Relaxed structures: Rh8Cu

Shear strain was applied to Rh8Cu between [001] and [100]. The strain is the decrease of the right angle between them, in hundredths of a radian. Indices refer to the conventional cell of the ordered crystal (I4/mmm). On the cubic axes of the simpler crystal in which Cu and Rh aren't told apart, [001] is of the type <100> and [100] is of the type <110>. Only the atoms relaxed in the strained cells.

Rh8Cu (I4/mmm), +1.5% shear strain between [001] and [100], relaxed in r2SCAN (VASP):
{"group": "C2/m", "cell": {"a": 8.837, "b": 8.037, "c": 3.795, "beta": 114.57}, "sites": [["Cu", "2a", 0, 0, 0], ["Rh", "4g", 0, 0.3333, 0], ["Rh", "4i", 0.1668, 0.5, 0.6656], ["Rh", "8j", 0.1678, 0.1678, 0.6687]]}

Rh8Cu (I4/mmm), +1.5% shear strain between [001] and [100], relaxed in PBEsol (GPAW):
{"group": "C2/m", "cell": {"a": 8.806, "b": 8.01, "c": 3.781, "beta": 114.57}, "sites": [["Cu", "2a", 0, 0, 0], ["Rh", "4g", 0, 0.3335, 0], ["Rh", "4i", 0.1666, 0.5, 0.6654], ["Rh", "8j", 0.1678, 0.1678, 0.6689]]}

Rh8Cu (I4/mmm), +3% shear strain between [001] and [100], relaxed in r2SCAN (VASP):
{"group": "C2/m", "cell": {"a": 8.785, "b": 8.037, "c": 3.795, "beta": 113.86}, "sites": [["Cu", "2a", 0, 0, 0], ["Rh", "4g", 0, 0.3333, 0], ["Rh", "4i", 0.1667, 0.5, 0.6644], ["Rh", "8j", 0.1678, 0.1678, 0.6697]]}

Rh8Cu (I4/mmm), +3% shear strain between [001] and [100], relaxed in PBEsol (GPAW):
{"group": "C2/m", "cell": {"a": 8.755, "b": 8.01, "c": 3.782, "beta": 113.86}, "sites": [["Cu", "2a", 0, 0, 0], ["Rh", "4g", 0, 0.3335, 0], ["Rh", "4i", 0.1666, 0.5, 0.6642], ["Rh", "8j", 0.1679, 0.1678, 0.67]]}

Rh8Cu (I4/mmm), +4.5% shear strain between [001] and [100], relaxed in r2SCAN (VASP):
{"group": "C2/m", "cell": {"a": 8.735, "b": 8.037, "c": 3.796, "beta": 113.15}, "sites": [["Cu", "2a", 0, 0, 0], ["Rh", "4g", 0, 0.3334, 0], ["Rh", "4i", 0.1667, 0.5, 0.6632], ["Rh", "8j", 0.1679, 0.1677, 0.6708]]}

Rh8Cu (I4/mmm), +4.5% shear strain between [001] and [100], relaxed in PBEsol (GPAW):
{"group": "C2/m", "cell": {"a": 8.705, "b": 8.01, "c": 3.782, "beta": 113.15}, "sites": [["Cu", "2a", 0, 0, 0], ["Rh", "4g", 0, 0.3336, 0], ["Rh", "4i", 0.1666, 0.5, 0.6631], ["Rh", "8j", 0.1679, 0.1678, 0.6711]]}
